Relaxed structures: Pt2AuCu5

In Pt2AuCu5, a fraction x of the Cu atoms was replaced by Pd. Every composition used one cell of 8 atoms with 5 of these sites, and the atoms and the lattice relaxed.

Pt2AuCu5 (I4/mmm), relaxed in PBEsol (VASP):
{"group": "I4/mmm", "cell": {"a": 5.43, "c": 7.109}, "sites": [["Au", "2b", 0, 0, 0.5], ["Cu", "2a", 0, 0, 0], ["Cu", "8f", 0.25, 0.25, 0.25], ["Pt", "4c", 0, 0.5, 0]]}

Pt2AuCu3Pd2 (Fmmm), relaxed in PBEsol (VASP):
{"group": "Fmmm", "cell": {"a": 7.478, "b": 7.7, "c": 7.73}, "sites": [["Au", "4b", 0, 0, 0.5], ["Cu", "4a", 0, 0, 0], ["Cu", "8c", 0, 0.25, 0.25], ["Pd", "8e", 0.25, 0.25, 0], ["Pt", "8d", 0.25, 0, 0.25]]}

Pt2AuCu2Pd3 (C2/m), relaxed in PBEsol (VASP):
{"group": "C2/m", "cell": {"a": 7.681, "b": 7.7, "c": 5.415, "beta": 134.47}, "sites": [["Au", "2b", 0, 0.5, 0], ["Cu", "2a", 0, 0, 0], ["Cu", "2d", 0, 0.5, 0.5], ["Pd", "2c", 0, 0, 0.5], ["Pd", "4e", 0.25, 0.25, 0], ["Pt", "4f", 0.25, 0.25, 0.5]]}

Pt2AuCuPd4 (I4/mmm), relaxed in PBEsol (VASP):
{"group": "I4/mmm", "cell": {"a": 5.514, "c": 7.688}, "sites": [["Au", "2b", 0, 0, 0.5], ["Cu", "2a", 0, 0, 0], ["Pd", "8f", 0.25, 0.25, 0.25], ["Pt", "4c", 0, 0.5, 0]]}

Pt2AuPd5 (I4/mmm), relaxed in PBEsol (VASP):
{"group": "I4/mmm", "cell": {"a": 5.526, "c": 7.811}, "sites": [["Au", "2b", 0, 0, 0.5], ["Pd", "2a", 0, 0, 0], ["Pd", "8f", 0.25, 0.25, 0.25], ["Pt", "4c", 0, 0.5, 0]]}
